Relaxed structures: CoAl

Films of CoAl with (110) faces were cut to different thicknesses. Each has the bulk's composition, and bare surfaces. The in-plane lattice was held at the bulk's, and all atoms relaxed.

CoAl (Pm-3m), relaxed in LDA (Quantum ESPRESSO):
{"group": "Pm-3m", "cell": {"a": 2.794}, "sites": [["Al", "1b", 0.5, 0.5, 0.5], ["Co", "1a", 0, 0, 0]]}

The (110) surface of CoAl (Pm-3m), 5.9 Å film, relaxed in LDA (Quantum ESPRESSO):
6
Lattice="2.7937 0 0 0 3.9509 0 0 0 16.9579" pbc="T T F"
Al 1.397 0 6.415
Co 0 1.975 6.587
Co 0 0 8.479
Al 1.397 1.975 8.479
Co 0 1.975 10.371
Al 1.397 0 10.543

The (110) surface of CoAl (Pm-3m), 7.9 Å film, relaxed in LDA (Quantum ESPRESSO):
8
Lattice="2.7937 0 0 0 3.9509 0 0 0 18.9369" pbc="T T F"
Al 1.397 0 6.396
Co 0 1.975 6.594
Co 0 0 8.484
Al 1.397 1.975 8.488
Al 1.397 0 10.449
Co 0 1.975 10.453
Co 0 0 12.342
Al 1.397 1.975 12.541

The (110) surface of CoAl (Pm-3m), 9.9 Å film, relaxed in LDA (Quantum ESPRESSO):
10
Lattice="2.7937 0 0 0 3.9509 0 0 0 20.9159" pbc="T T F"
Al 1.397 0 6.389
Co 0 1.975 6.6
Co 0 0 8.491
Al 1.397 1.975 8.482
Al 1.397 0 10.458
Co 0 1.975 10.458
Co 0 0 12.425
Al 1.397 1.975 12.434
Co 0 1.975 14.316
Al 1.397 0 14.527

The (110) surface of CoAl (Pm-3m), 11.9 Å film, relaxed in LDA (Quantum ESPRESSO):
12
Lattice="2.7937 0 0 0 3.9509 0 0 0 22.8949" pbc="T T F"
Al 1.397 0 6.393
Co 0 1.975 6.601
Co 0 0 8.497
Al 1.397 1.975 8.482
Al 1.397 0 10.45
Co 0 1.975 10.468
Co 0 0 12.427
Al 1.397 1.975 12.445
Al 1.397 0 14.413
Co 0 1.975 14.397
Co 0 0 16.294
Al 1.397 1.975 16.502
